Orthorhombic VSTe from first principles

This crystal was derived from SnSTe (I212121; itself made from SnS2 by substitution) by replacing Sn by V.

The geometry is from r2SCAN (VASP, 500 eV cutoff) under symmetry constraints. Single-point runs followed with revTPSS (VASP). Values from PBEsol (GPAW) and the machine-learned potential MACE-MPA-0 follow a separate relaxation.

Computing times, on virtual CPUs of a shared Intel Xeon server
Method | k-points | One run
r2SCAN (VASP) | 8×8×8 | not given
r2SCAN (GPAW) | 8×8×8 | 14 min on 8 CPUs
PBEsol (GPAW) | 8×8×8 | 3.5 min on 8 CPUs
revTPSS (VASP) | 8×8×8 | not given
SCAN+rVV10 (VASP) | 8×8×8 | not given
HSE06 (VASP) | 4×4×4 | not given
MACE-MPA-0 | n/a | under 1 s on 1 CPU
PBEsol+DMFT (w2dynamics) | 6×6×6 | not given
One run is the wall time to compute the 6-atom cell from scratch, at fixed geometry with those k-points, plus any analysis of its bands, orbitals and charges, which differs between methods. DMFT's k-points and times are for primitive cells, which can have fewer atoms, and one run covers its bands and all the iterations of its loop.

r2SCAN tends to overstate a metal's moments. The formation energy's elemental references include the S8 molecule. The density of states is a broadened average over interpolated bands, and can be 20% or more from the value at the Fermi level itself. Bulk VSTe was computed with parallel spins. At its relaxed geometry under PBEsol, one antiparallel start ends about 115 meV per magnetic atom higher, and no other order was tried. That test may not hold for r2SCAN, which finds much larger moments.

Orthorhombic, I212121 (No. 24), with a = 5.620 Å, b = 5.897 Å, c = 10.620 Å
S 4b (1/4, 0.971, 0)
V 4c (0, 1/4, 0.3953)
Te 4a (0.747, 0, 1/4)

Property | r2SCAN | PBEsol | MACE-MPA-0 | revTPSS
Formation energy (eV/atom) | −0.472 | −0.249 | −0.349 | n/a
Spin moment per atom (μB) | 0.33 | 0.33 | n/a | 0.33
Volume per atom (Å³) | 29.33 | 25.51 | 28.89 | n/a
Bulk modulus (GPa) | n/a | n/a | 15 | n/a
Density of states at E_F (states/eV per atom) | 0.56 | 0.61 | n/a | 0.66

It has no band gap in r2SCAN, and the states at the Fermi level are mainly V d. Dynamical mean-field theory (PBEsol+DMFT in w2dynamics; U = 4.9 eV and J = 0.64 eV on V d; a static U of 3 eV on S p and 2 eV on Te p) describes the paramagnet at 600 K. Such results depend on U and J, and some true Mott insulators stay metals. The paramagnet is a metal whose quasiparticles are damped, so its mass enhancement is rough. It has a mass enhancement of 2.2 and unscreened d moments of up to 1.0 μB.

At 0 K, MACE-MPA-0 finds no imaginary vibration in a supercell of 48 atoms.